Relaxed structures: In2AlGaN4

One point defect at a time was put into In2AlGaN4: In-on-Ga antisite; In interstitial. The perfect cell has 32 atoms. Its lattice was held, and the atoms relaxed.

A neutral In-on-Ga antisite in In2AlGaN4 (Pm), 32-atom cell, relaxed in LDA (VASP):
32
Lattice="0 5.7548 -5.3724 0 -5.7594 -5.3773 -6.5793 -0.0023 -5.3749" pbc="T T T"
Al -4.934 -0.947 -13.481
N -6.574 -1.778 -12.917
N -4.934 0.794 -12.838
In -3.272 -1.897 -10.768
Ga -1.624 0.917 -10.758
In -4.934 0.93 -10.744
N -6.566 -3.953 -10.246
N -3.153 1.899 -10.146
N -4.934 4.907 -9.975
N -4.934 -0.985 -9.893
N -1.667 -0.811 -9.934
In -3.268 -3.865 -8.109
Al -1.643 -0.932 -8.065
In -0.022 1.893 -8.106
Al -4.934 -0.974 -8.04
In -3.273 1.887 -8.021
N -3.273 -1.794 -7.529
N -3.295 3.981 -7.54
N -1.661 -4.98 -7.303
N -4.934 0.768 -7.332
N -1.629 0.777 -7.301
In -0.018 -1.895 -5.393
In -3.259 -1.844 -5.385
Ga -4.934 0.904 -5.396
Ga -1.666 0.919 -5.383
In -0.031 3.913 -5.382
N -3.303 1.806 -4.869
N -0.136 1.901 -4.771
N -1.623 -0.809 -4.559
Al -1.647 -0.929 -2.69
In -0.017 1.889 -2.646
N -0.017 -1.792 -2.155

A neutral In interstitial in In2AlGaN4 (Pm), 32-atom cell, relaxed in LDA (VASP):
33
Lattice="0 5.7548 -5.3724 0 -5.7594 -5.3773 -6.5793 -0.0023 -5.3749" pbc="T T T"
In -6.379 2.229 -13.845
Al -4.966 -0.942 -13.429
N -5.148 0.738 -12.533
In -3.487 -1.968 -10.731
Ga -1.701 0.863 -10.669
In -6.539 3.805 -10.684
Ga -4.941 0.949 -10.551
N -3.314 1.854 -10.289
N -1.742 -1.005 -10.185
N -3.512 -3.896 -9.948
N -4.958 4.951 -9.887
N -4.997 -0.815 -9.849
N -6.361 1.957 -9.767
Al -1.793 -0.995 -8.363
N -1.501 0.887 -8.271
In -3.282 1.943 -8.124
Al -4.954 -0.886 -7.99
In -3.457 -3.819 -7.806
In -6.568 1.928 -7.667
N -3.303 -1.7 -7.5
N -0.134 -1.606 -7.541
N -6.573 -1.693 -7.4
N -3.424 3.948 -7.446
N -1.764 -4.958 -7.306
N -4.814 0.801 -7.263
Ga -0.469 0.368 -6.786
In -3.316 -1.829 -5.356
Ga -4.912 0.874 -5.373
In -0.075 -1.794 -5.336
N -0.008 -3.919 -5.218
In -1.659 0.93 -4.768
N -1.716 -1.16 -4.246
Al -1.727 -0.994 -2.435
